Relaxed structures: Nb2AlC

In Nb2AlC, one Nb atom in 16 was replaced by Fe, Sb or Au. All runs used one cell of 32 atoms, in which the atoms and the lattice relaxed.

Fe substituting for Nb in Nb2AlC (P63/mmc), 1 in 16, spin-polarized, relaxed in r2SCAN:
{"group": "P3m1", "cell": {"a": 6.191, "c": 13.899}, "sites": [["Al", "1a", 0, 0, 0.2504], ["Al", "1c", "2/3", "1/3", 0.7488], ["Al", "3d", 0.002, 0.501, 0.2509], ["Al", "3d", 0.159, 0.318, 0.7476], ["C", "1b", "1/3", "2/3", 0.5017], ["C", "1b", "1/3", "2/3", 0.9992], ["C", "3d", 0.332, 0.166, 0.5031], ["C", "3d", 0.3346, 0.1673, 0.9994], ["Fe", "1a", 0, 0, 0.5846], ["Nb", "1a", 0, 0, 0.9108], ["Nb", "1c", "2/3", "1/3", 0.0897], ["Nb", "1c", "2/3", "1/3", 0.41], ["Nb", "3d", 0.0004, 0.5002, 0.9089], ["Nb", "3d", 0.166, 0.332, 0.4127], ["Nb", "3d", 0.1668, 0.3335, 0.0892], ["Nb", "3d", 0.501, 0.0019, 0.5897]]}

Fe substituting for Nb in Nb2AlC (P63/mmc), 1 in 16, spin-polarized, relaxed in PBEsol:
{"group": "P3m1", "cell": {"a": 6.171, "c": 13.709}, "sites": [["Al", "1a", 0, 0, 0.251], ["Al", "1c", "2/3", "1/3", 0.7485], ["Al", "3d", 0.0009, 0.5005, 0.2516], ["Al", "3d", 0.1553, 0.3106, 0.7463], ["C", "1b", "1/3", "2/3", 0.5023], ["C", "1b", "1/3", "2/3", 0.9986], ["C", "3d", 0.3321, 0.1661, 0.5041], ["C", "3d", 0.3352, 0.1676, 0.9989], ["Fe", "1a", 0, 0, 0.5763], ["Nb", "1a", 0, 0, 0.9114], ["Nb", "1c", "2/3", "1/3", 0.0892], ["Nb", "1c", "2/3", "1/3", 0.4131], ["Nb", "3d", 0.0006, 0.5003, 0.908], ["Nb", "3d", 0.0007, 0.5003, 0.5911], ["Nb", "3d", 0.166, 0.332, 0.4144], ["Nb", "3d", 0.1669, 0.3337, 0.0887]]}

Fe substituting for Nb in Nb2AlC (P63/mmc), 1 in 16, spin-polarized, relaxed in r2SCAN+rVV10:
{"group": "P3m1", "cell": {"a": 6.178, "c": 13.877}, "sites": [["Al", "1a", 0, 0, 0.2505], ["Al", "1c", "2/3", "1/3", 0.7488], ["Al", "3d", 0.0019, 0.5009, 0.251], ["Al", "3d", 0.1589, 0.3178, 0.7475], ["C", "1b", "1/3", "2/3", 0.5017], ["C", "1b", "1/3", "2/3", 0.9992], ["C", "3d", 0.3317, 0.1659, 0.5032], ["C", "3d", 0.3346, 0.1673, 0.9993], ["Fe", "1a", 0, 0, 0.5847], ["Nb", "1a", 0, 0, 0.9106], ["Nb", "1c", "2/3", "1/3", 0.0899], ["Nb", "1c", "2/3", "1/3", 0.41], ["Nb", "3d", 0.0005, 0.5002, 0.9088], ["Nb", "3d", 0.166, 0.332, 0.4126], ["Nb", "3d", 0.1668, 0.3336, 0.0893], ["Nb", "3d", 0.5009, 0.0018, 0.5899]]}

Fe substituting for Nb in Nb2AlC (P63/mmc), 1 in 16, spin-polarized, relaxed in HSE06:
{"group": "P3m1", "cell": {"a": 6.167, "c": 13.854}, "sites": [["Al", "1a", 0, 0, 0.2502], ["Al", "1c", "2/3", "1/3", 0.7487], ["Al", "3d", 0.0022, 0.5011, 0.2506], ["Al", "3d", 0.1612, 0.3225, 0.7487], ["C", "1b", "1/3", "2/3", 0.5014], ["C", "1b", "1/3", "2/3", 0.9994], ["C", "3d", 0.3327, 0.1664, 0.5025], ["C", "3d", 0.3343, 0.1672, 0.9996], ["Fe", "1a", 0, 0, 0.586], ["Nb", "1a", 0, 0, 0.911], ["Nb", "1c", "2/3", "1/3", 0.0893], ["Nb", "1c", "2/3", "1/3", 0.4094], ["Nb", "3d", 0.0001, 0.5001, 0.9101], ["Nb", "3d", 0.1661, 0.3322, 0.4127], ["Nb", "3d", 0.1667, 0.3334, 0.0888], ["Nb", "3d", 0.5014, 0.0027, 0.5887]]}

Sb substituting for Nb in Nb2AlC (P63/mmc), 1 in 16, relaxed in r2SCAN:
{"group": "P3m1", "cell": {"a": 6.222, "c": 14.168}, "sites": [["Al", "1a", 0, 0, 0.2476], ["Al", "1c", "2/3", "1/3", 0.7492], ["Al", "3d", 0.0062, 0.5031, 0.247], ["Al", "3d", 0.1874, 0.3748, 0.7604], ["C", "1b", "1/3", "2/3", 0.0018], ["C", "1b", "1/3", "2/3", 0.4955], ["C", "3d", 0.3315, 0.1657, 0.0014], ["C", "3d", 0.3394, 0.1697, 0.4918], ["Nb", "1a", 0, 0, 0.9092], ["Nb", "1c", "2/3", "1/3", 0.0901], ["Nb", "1c", "2/3", "1/3", 0.3987], ["Nb", "3d", 0.1657, 0.3314, 0.4071], ["Nb", "3d", 0.1661, 0.3322, 0.0885], ["Nb", "3d", 0.5013, 0.0025, 0.9151], ["Nb", "3d", 0.5048, 0.0096, 0.5787], ["Sb", "1a", 0, 0, 0.6382]]}

Sb substituting for Nb in Nb2AlC (P63/mmc), 1 in 16, relaxed in PBEsol:
{"group": "P3m1", "cell": {"a": 6.188, "c": 14.054}, "sites": [["Al", "1a", 0, 0, 0.2479], ["Al", "1c", "2/3", "1/3", 0.7487], ["Al", "3d", 0.0042, 0.5021, 0.2473], ["Al", "3d", 0.1841, 0.3682, 0.7596], ["C", "1b", "1/3", "2/3", 0.0015], ["C", "1b", "1/3", "2/3", 0.4955], ["C", "3d", 0.3315, 0.1658, 0.0013], ["C", "3d", 0.3376, 0.1688, 0.4931], ["Nb", "1a", 0, 0, 0.9101], ["Nb", "1c", "2/3", "1/3", 0.0895], ["Nb", "1c", "2/3", "1/3", 0.401], ["Nb", "3d", 0.1658, 0.3317, 0.4077], ["Nb", "3d", 0.1663, 0.3325, 0.0883], ["Nb", "3d", 0.5012, 0.0024, 0.915], ["Nb", "3d", 0.5037, 0.0074, 0.5799], ["Sb", "1a", 0, 0, 0.6287]]}

Sb substituting for Nb in Nb2AlC (P63/mmc), 1 in 16, relaxed in r2SCAN+rVV10:
{"group": "P3m1", "cell": {"a": 6.206, "c": 14.145}, "sites": [["Al", "1a", 0, 0, 0.2477], ["Al", "1c", "2/3", "1/3", 0.749], ["Al", "3d", 0.0057, 0.5028, 0.2471], ["Al", "3d", 0.1867, 0.3733, 0.76], ["C", "1b", "1/3", "2/3", 0.0017], ["C", "1b", "1/3", "2/3", 0.4956], ["C", "3d", 0.3315, 0.1658, 0.0013], ["C", "3d", 0.3387, 0.1693, 0.4922], ["Nb", "1a", 0, 0, 0.909], ["Nb", "1c", "2/3", "1/3", 0.0902], ["Nb", "1c", "2/3", "1/3", 0.3992], ["Nb", "3d", 0.1658, 0.3315, 0.4071], ["Nb", "3d", 0.1661, 0.3323, 0.0887], ["Nb", "3d", 0.5012, 0.0025, 0.9147], ["Nb", "3d", 0.5045, 0.009, 0.5794], ["Sb", "1a", 0, 0, 0.6362]]}

Sb substituting for Nb in Nb2AlC (P63/mmc), 1 in 16, relaxed in HSE06:
{"group": "P3m1", "cell": {"a": 6.197, "c": 14.095}, "sites": [["Al", "1a", 0, 0, 0.2475], ["Al", "1c", "2/3", "1/3", 0.7492], ["Al", "3d", 0.0056, 0.5028, 0.2468], ["Al", "3d", 0.1862, 0.3723, 0.7608], ["C", "1b", "1/3", "2/3", 0.0019], ["C", "1b", "1/3", "2/3", 0.495], ["C", "3d", 0.3317, 0.1658, 0.0015], ["C", "3d", 0.3393, 0.1696, 0.4922], ["Nb", "1a", 0, 0, 0.9104], ["Nb", "1c", "2/3", "1/3", 0.0895], ["Nb", "1c", "2/3", "1/3", 0.3987], ["Nb", "3d", 0.1657, 0.3315, 0.4074], ["Nb", "3d", 0.1661, 0.3321, 0.088], ["Nb", "3d", 0.5012, 0.0024, 0.9158], ["Nb", "3d", 0.5046, 0.0092, 0.5781], ["Sb", "1a", 0, 0, 0.6356]]}

Au substituting for Nb in Nb2AlC (P63/mmc), 1 in 16, relaxed in r2SCAN:
{"group": "P3m1", "cell": {"a": 6.2, "c": 14.096}, "sites": [["Al", "1a", 0, 0, 0.2479], ["Al", "1c", "2/3", "1/3", 0.7483], ["Al", "3d", 0.0065, 0.5032, 0.2481], ["Al", "3d", 0.1782, 0.3563, 0.7531], ["Au", "1a", 0, 0, 0.6382], ["C", "1b", "1/3", "2/3", 0], ["C", "1b", "1/3", "2/3", 0.4969], ["C", "3d", 0.3339, 0.1669, 0.0004], ["C", "3d", 0.3409, 0.1705, 0.4948], ["Nb", "1a", 0, 0, 0.9127], ["Nb", "1c", "2/3", "1/3", 0.0902], ["Nb", "1c", "2/3", "1/3", 0.402], ["Nb", "3d", 0.1653, 0.3307, 0.4094], ["Nb", "3d", 0.1667, 0.3334, 0.0887], ["Nb", "3d", 0.5009, 0.0017, 0.9119], ["Nb", "3d", 0.5027, 0.0055, 0.5816]]}

Au substituting for Nb in Nb2AlC (P63/mmc), 1 in 16, relaxed in PBEsol:
{"group": "P3m1", "cell": {"a": 6.167, "c": 13.993}, "sites": [["Al", "1a", 0, 0, 0.248], ["Al", "1c", "2/3", "1/3", 0.7485], ["Al", "3d", 0.0049, 0.5025, 0.2482], ["Al", "3d", 0.1762, 0.3523, 0.753], ["Au", "1a", 0, 0, 0.6326], ["C", "1b", "1/3", "2/3", 0], ["C", "1b", "1/3", "2/3", 0.4969], ["C", "3d", 0.334, 0.167, 0.0004], ["C", "3d", 0.3392, 0.1696, 0.4956], ["Nb", "1a", 0, 0, 0.9132], ["Nb", "1c", "2/3", "1/3", 0.0895], ["Nb", "1c", "2/3", "1/3", 0.4034], ["Nb", "3d", 0.1655, 0.331, 0.4097], ["Nb", "3d", 0.1667, 0.3334, 0.0884], ["Nb", "3d", 0.5007, 0.0013, 0.9119], ["Nb", "3d", 0.5021, 0.0043, 0.5822]]}

Au substituting for Nb in Nb2AlC (P63/mmc), 1 in 16, relaxed in r2SCAN+rVV10:
{"group": "P3m1", "cell": {"a": 6.186, "c": 14.071}, "sites": [["Al", "1a", 0, 0, 0.248], ["Al", "1c", "2/3", "1/3", 0.7482], ["Al", "3d", 0.0061, 0.503, 0.2482], ["Al", "3d", 0.1775, 0.355, 0.7529], ["Au", "1a", 0, 0, 0.6367], ["C", "1b", "1/3", "2/3", 0.4969], ["C", "1b", "1/3", "2/3", 0.9999], ["C", "3d", 0.3339, 0.1669, 0.0004], ["C", "3d", 0.3405, 0.1702, 0.4951], ["Nb", "1a", 0, 0, 0.9124], ["Nb", "1c", "2/3", "1/3", 0.0903], ["Nb", "1c", "2/3", "1/3", 0.4023], ["Nb", "3d", 0.1654, 0.3307, 0.4093], ["Nb", "3d", 0.1667, 0.3334, 0.0889], ["Nb", "3d", 0.5008, 0.0017, 0.9116], ["Nb", "3d", 0.5026, 0.0051, 0.5821]]}

Au substituting for Nb in Nb2AlC (P63/mmc), 1 in 16, relaxed in HSE06:
{"group": "P3m1", "cell": {"a": 6.175, "c": 14.037}, "sites": [["Al", "1a", 0, 0, 0.2478], ["Al", "1c", "2/3", "1/3", 0.7483], ["Al", "3d", 0.0057, 0.5029, 0.248], ["Al", "3d", 0.1768, 0.3537, 0.7536], ["Au", "1a", 0, 0, 0.6357], ["C", "1b", "1/3", "2/3", 0.0001], ["C", "1b", "1/3", "2/3", 0.4966], ["C", "3d", 0.334, 0.167, 0.0006], ["C", "3d", 0.3406, 0.1703, 0.495], ["Nb", "1a", 0, 0, 0.9136], ["Nb", "1c", "2/3", "1/3", 0.0896], ["Nb", "1c", "2/3", "1/3", 0.4024], ["Nb", "3d", 0.1654, 0.3309, 0.4096], ["Nb", "3d", 0.1667, 0.3334, 0.0884], ["Nb", "3d", 0.5009, 0.0018, 0.9126], ["Nb", "3d", 0.5026, 0.0051, 0.5809]]}
